Relaxed structures: Hg2Zn4S5Se

In Hg2Zn4S5Se, every Hg atom was replaced by Cd or Pb. Each began in the structure of Hg2Zn4S5Se, and the atoms and the lattice relaxed within its symmetry.

Hg2Zn4S5Se (R3m), relaxed in r2SCAN+rVV10 (our DFT code):
{"group": "R3m", "cell": {"a": 3.928, "c": 58.702}, "sites": [["Hg", "3a", 0, 0, 0.224], ["Hg", "3a", 0, 0, 0.4404], ["S", "3a", 0, 0, 0.3976], ["S", "3a", 0, 0, 0.576], ["S", "3a", 0, 0, 0.6794], ["S", "3a", 0, 0, 0.7926], ["S", "3a", 0, 0, 0.9608], ["Se", "3a", 0, 0, 0.1796], ["Zn", "3a", 0, 0, 0.0003], ["Zn", "3a", 0, 0, 0.6153], ["Zn", "3a", 0, 0, 0.7189], ["Zn", "3a", 0, 0, 0.8317]]}

Hg2Zn4S5Se (R3m), relaxed in vdW-DF-cx (SIESTA):
{"group": "R3m", "cell": {"a": 3.968, "c": 59.174}, "sites": [["Hg", "3a", 0, 0, 0.5595], ["Hg", "3a", 0, 0, 0.7755], ["S", "3a", 0, 0, 0.0393], ["S", "3a", 0, 0, 0.2079], ["S", "3a", 0, 0, 0.3207], ["S", "3a", 0, 0, 0.4241], ["S", "3a", 0, 0, 0.6023], ["Se", "3a", 0, 0, 0.8202], ["Zn", "3a", 0, 0, 0.1686], ["Zn", "3a", 0, 0, 0.2811], ["Zn", "3a", 0, 0, 0.3846], ["Zn", "3a", 0, 0, 0.9996]]}

Cd2Zn4S5Se (R3m), relaxed in PBEsol (our DFT code):
{"group": "R3m", "cell": {"a": 3.918, "c": 58.185}, "sites": [["Cd", "3a", 0, 0, 0.5588], ["Cd", "3a", 0, 0, 0.7754], ["S", "3a", 0, 0, 0.0396], ["S", "3a", 0, 0, 0.2081], ["S", "3a", 0, 0, 0.3207], ["S", "3a", 0, 0, 0.4247], ["S", "3a", 0, 0, 0.6019], ["Se", "3a", 0, 0, 0.8203], ["Zn", "3a", 0, 0, 0.1685], ["Zn", "3a", 0, 0, 0.2808], ["Zn", "3a", 0, 0, 0.385], ["Zn", "3a", 0, 0, 0.9996]]}

Cd2Zn4S5Se (R3m), relaxed in r2SCAN (our DFT code):
{"group": "R3m", "cell": {"a": 3.945, "c": 58.631}, "sites": [["Cd", "3a", 0, 0, 0.5588], ["Cd", "3a", 0, 0, 0.7754], ["S", "3a", 0, 0, 0.0395], ["S", "3a", 0, 0, 0.208], ["S", "3a", 0, 0, 0.3207], ["S", "3a", 0, 0, 0.4246], ["S", "3a", 0, 0, 0.602], ["Se", "3a", 0, 0, 0.8204], ["Zn", "3a", 0, 0, 0.1685], ["Zn", "3a", 0, 0, 0.2809], ["Zn", "3a", 0, 0, 0.385], ["Zn", "3a", 0, 0, 0.9997]]}

Cd2Zn4S5Se (R3m), relaxed in vdW-DF-cx (SIESTA):
{"group": "R3m", "cell": {"a": 3.963, "c": 58.76}, "sites": [["Cd", "3a", 0, 0, 0.5587], ["Cd", "3a", 0, 0, 0.7753], ["S", "3a", 0, 0, 0.0397], ["S", "3a", 0, 0, 0.2083], ["S", "3a", 0, 0, 0.3207], ["S", "3a", 0, 0, 0.4249], ["S", "3a", 0, 0, 0.6018], ["Se", "3a", 0, 0, 0.8201], ["Zn", "3a", 0, 0, 0.1686], ["Zn", "3a", 0, 0, 0.2807], ["Zn", "3a", 0, 0, 0.385], ["Zn", "3a", 0, 0, 0.9996]]}

Pb2Zn4S5Se (R3m), unstable to distortion according to a learned potential, relaxed in PBEsol (our DFT code):
{"group": "R3m", "cell": {"a": 3.902, "c": 65.026}, "sites": [["Pb", "3a", 0, 0, 0.5617], ["Pb", "3a", 0, 0, 0.7728], ["S", "3a", 0, 0, 0.0368], ["S", "3a", 0, 0, 0.2052], ["S", "3a", 0, 0, 0.3235], ["S", "3a", 0, 0, 0.4162], ["S", "3a", 0, 0, 0.6099], ["Se", "3a", 0, 0, 0.8225], ["Zn", "3a", 0, 0, 0.1688], ["Zn", "3a", 0, 0, 0.2867], ["Zn", "3a", 0, 0, 0.3794], ["Zn", "3a", 0, 0, 0.9999]]}

Pb2Zn4S5Se (R3m), unstable to distortion according to a learned potential, relaxed in r2SCAN (our DFT code):
{"group": "R3m", "cell": {"a": 3.927, "c": 65.718}, "sites": [["Pb", "3a", 0, 0, 0.2276], ["Pb", "3a", 0, 0, 0.4385], ["S", "3a", 0, 0, 0.3898], ["S", "3a", 0, 0, 0.5839], ["S", "3a", 0, 0, 0.6763], ["S", "3a", 0, 0, 0.7948], ["S", "3a", 0, 0, 0.9632], ["Se", "3a", 0, 0, 0.1772], ["Zn", "3a", 0, 0, 0.0001], ["Zn", "3a", 0, 0, 0.6208], ["Zn", "3a", 0, 0, 0.7132], ["Zn", "3a", 0, 0, 0.8313]]}

Pb2Zn4S5Se (R3m), unstable to distortion according to a learned potential, relaxed in r2SCAN+rVV10 (our DFT code):
{"group": "R3m", "cell": {"a": 3.906, "c": 65.382}, "sites": [["Pb", "3a", 0, 0, 0.2273], ["Pb", "3a", 0, 0, 0.4383], ["S", "3a", 0, 0, 0.3899], ["S", "3a", 0, 0, 0.5839], ["S", "3a", 0, 0, 0.6764], ["S", "3a", 0, 0, 0.7949], ["S", "3a", 0, 0, 0.9632], ["Se", "3a", 0, 0, 0.1774], ["Zn", "3a", 0, 0, 0.0001], ["Zn", "3a", 0, 0, 0.6207], ["Zn", "3a", 0, 0, 0.7132], ["Zn", "3a", 0, 0, 0.8312]]}

Pb2Zn4S5Se (R3m), unstable to distortion according to a learned potential, relaxed in vdW-DF-cx (SIESTA):
{"group": "R3m", "cell": {"a": 3.958, "c": 65.519}, "sites": [["Pb", "3a", 0, 0, 0.2269], ["Pb", "3a", 0, 0, 0.4378], ["S", "3a", 0, 0, 0.3904], ["S", "3a", 0, 0, 0.5837], ["S", "3a", 0, 0, 0.6765], ["S", "3a", 0, 0, 0.7946], ["S", "3a", 0, 0, 0.9633], ["Se", "3a", 0, 0, 0.178], ["Zn", "3a", 0, 0, 0.0002], ["Zn", "3a", 0, 0, 0.6207], ["Zn", "3a", 0, 0, 0.7133], ["Zn", "3a", 0, 0, 0.8312]]}

Pb2Zn4S5Se (R3m), held on the lattice of Hg2Zn4S5Se, relaxed in HSE06 (our DFT code):
{"group": "R3m", "cell": {"a": 3.976, "c": 58.894}, "sites": [["Pb", "3a", 0, 0, 0.227], ["Pb", "3a", 0, 0, 0.4379], ["S", "3a", 0, 0, 0.389], ["S", "3a", 0, 0, 0.5832], ["S", "3a", 0, 0, 0.6757], ["S", "3a", 0, 0, 0.7941], ["S", "3a", 0, 0, 0.962], ["Se", "3a", 0, 0, 0.1766], ["Zn", "3a", 0, 0, 0.0011], ["Zn", "3a", 0, 0, 0.6223], ["Zn", "3a", 0, 0, 0.7148], ["Zn", "3a", 0, 0, 0.8328]]}

Pb2Zn4S5Se (R3m), held on the lattice of Hg2Zn4S5Se, relaxed in PBEsol (our DFT code):
{"group": "R3m", "cell": {"a": 3.926, "c": 58.396}, "sites": [["Pb", "3a", 0, 0, 0.2267], ["Pb", "3a", 0, 0, 0.4373], ["S", "3a", 0, 0, 0.3886], ["S", "3a", 0, 0, 0.5836], ["S", "3a", 0, 0, 0.6758], ["S", "3a", 0, 0, 0.7943], ["S", "3a", 0, 0, 0.9622], ["Se", "3a", 0, 0, 0.1766], ["Zn", "3a", 0, 0, 0.0013], ["Zn", "3a", 0, 0, 0.6225], ["Zn", "3a", 0, 0, 0.7149], ["Zn", "3a", 0, 0, 0.8327]]}

Pb2Zn4S5Se (R3m), held on the lattice of Hg2Zn4S5Se, relaxed in r2SCAN (our DFT code):
{"group": "R3m", "cell": {"a": 3.949, "c": 58.893}, "sites": [["Pb", "3a", 0, 0, 0.5624], ["Pb", "3a", 0, 0, 0.7732], ["S", "3a", 0, 0, 0.0378], ["S", "3a", 0, 0, 0.2056], ["S", "3a", 0, 0, 0.3242], ["S", "3a", 0, 0, 0.4165], ["S", "3a", 0, 0, 0.6112], ["Se", "3a", 0, 0, 0.8235], ["Zn", "3a", 0, 0, 0.1673], ["Zn", "3a", 0, 0, 0.2853], ["Zn", "3a", 0, 0, 0.3777], ["Zn", "3a", 0, 0, 0.9988]]}

Pb2Zn4S5Se (R3m), held on the lattice of Hg2Zn4S5Se, relaxed in vdW-DF-cx (SIESTA):
{"group": "R3m", "cell": {"a": 3.967, "c": 59.179}, "sites": [["Pb", "3a", 0, 0, 0.563], ["Pb", "3a", 0, 0, 0.7732], ["S", "3a", 0, 0, 0.0377], ["S", "3a", 0, 0, 0.2059], ["S", "3a", 0, 0, 0.3244], ["S", "3a", 0, 0, 0.4161], ["S", "3a", 0, 0, 0.6115], ["Se", "3a", 0, 0, 0.8229], ["Zn", "3a", 0, 0, 0.1676], ["Zn", "3a", 0, 0, 0.2854], ["Zn", "3a", 0, 0, 0.3771], ["Zn", "3a", 0, 0, 0.9986]]}
